Orthorhombic SrCa2Au from first principles

The starting structure is a calculated one from the Alexandria database (agm005718679).

We optimised the atoms and lattice with plane-wave r2SCAN in VASP, keeping the symmetry. We then ran the hybrid HSE06 (VASP) on the result. For comparison we relaxed it with PBEsol (GPAW) and the machine-learned potential PET-MAD-S 1.6.

Computing times, on virtual CPUs of a shared Intel Xeon server
Method | k-points | One run
r2SCAN (VASP) | 4×3×5 | not given
r2SCAN (GPAW) | 4×3×5 | 58 min on 8 CPUs
PBEsol (GPAW) | 4×3×5 | 8.6 min on 8 CPUs
TM (VASP) | 4×3×5 | not given
HSE06 (VASP) | 4×4×6 | not given
PET-MAD-S 1.6 | n/a | under 1 s on 1 CPU
One run is the wall time to compute the 16-atom cell from scratch, at fixed geometry with those k-points, plus any analysis of its bands, orbitals and charges, which differs between methods. HSE06 (VASP) takes its exact exchange from every second k-point along each axis.

HSE06 tends to make a metal's bands too wide and its moments too large, so a GGA is often nearer to measurement. The density of states is a broadened average over interpolated bands, and can be 20% or more from the value at the Fermi level itself.

The crystal is orthorhombic (Pnma). Its primitive cell in extended XYZ format, in Å:
16
Lattice="7.9819 0 0 0 10.3758 0 0 0 6.898" pbc="T T T"
Ca 1.367 0.709 4.584
Ca 6.615 9.667 2.314
Ca 2.624 9.667 1.135
Ca 5.358 0.709 5.763
Ca 5.358 4.479 5.763
Ca 2.624 5.897 1.135
Ca 6.615 5.897 2.314
Ca 1.367 4.479 4.584
Sr 0.303 2.594 0.995
Sr 7.679 7.782 5.903
Sr 3.688 7.782 4.444
Sr 4.294 2.594 2.454
Au 3.056 2.594 6.386
Au 4.925 7.782 0.512
Au 0.934 7.782 2.937
Au 7.047 2.594 3.962

Property | r2SCAN | HSE06 | PBEsol | PET-MAD-S 1.6
Formation energy (eV/atom) | −0.475 | n/a | −0.447 | −0.477
Volume per atom (Å³) | 35.71 | n/a | 33.72 | 35.02
Bulk modulus (GPa) | n/a | n/a | n/a | 23
Density of states within 0.4 eV of E_F (states/eV per atom) | 0.88 | 0.72 | 0.93 | n/a

It has no band gap in r2SCAN. It has none in HSE06 either.

At 0 K, PET-MAD-S 1.6 finds no imaginary vibration in a supercell of 64 atoms.